Crystal record: MoTaCrN3 (P3m1)

This crystal was derived from HfTaNbN3 (P3m1; itself made from NbN by substitution) by replacing Hf by Mo, then replacing Nb by Cr.

Method
r2SCAN: meta-GGA DFT (VASP), gave the structure
PBEsol: plane-wave DFT (GPAW), relaxed for itself
optB88-vdW: plane-wave DFT (VASP), at the r2SCAN geometry

Computing times, on virtual CPUs of a shared Intel Xeon server
Method | k-points | One run
r2SCAN (VASP) | 13×13×5 | not given
PBEsol (GPAW) | 13×13×5 | 2.2 min on 8 CPUs
optB88-vdW (VASP) | 13×13×5 | not given
rSCAN (VASP) | 13×13×5 | not given
One run is the wall time to compute the 6-atom cell from scratch, at fixed geometry with those k-points, plus any analysis of its bands, orbitals and charges, which differs between methods.

A machine-learned potential finds that this structure, once disturbed, distorts and gains at least 79 meV per atom. r2SCAN tends to overstate a metal's moments. The density of states is a broadened average over interpolated bands, and can be 20% or more from the value at the Fermi level itself. The spins were started parallel, and another order may lie lower.

Structure
The crystal is trigonal (P3m1). Its primitive cell in JSON:
{"lattice_angstrom": [[2.965, 0.0, 0.0], [-1.4825, 2.5678, 0.0], [0.0, 0.0, 7.8783]], "species": ["N", "N", "N", "Cr", "Mo", "Ta"], "fractional": [[0.0, 0.0, 0.0137], [0.6667, 0.3333, 0.3161], [0.3333, 0.6667, 0.6723], [0.3333, 0.6667, 0.167], [0.0, 0.0, 0.491], [0.6667, 0.3333, 0.8399]]}

Properties
Property | Method and value
Formation energy (eV/atom) | r2SCAN gives −0.648, PBEsol gives −0.612
Spin moment per atom (μB) | r2SCAN gives 0.46, PBEsol gives 0.25, optB88-vdW gives 0.42
Volume per atom (Å³) | r2SCAN gives 10.00, PBEsol gives 9.62
Density of states at E_F (states/eV per atom) | r2SCAN gives 0.49, PBEsol gives 0.49, optB88-vdW gives 0.58

It has no band gap in r2SCAN, and the states at the Fermi level are mainly Mo d and Ta d. The machine-learned potential MACE-MPA-0 has no result, as it relaxes the crystal to another structure.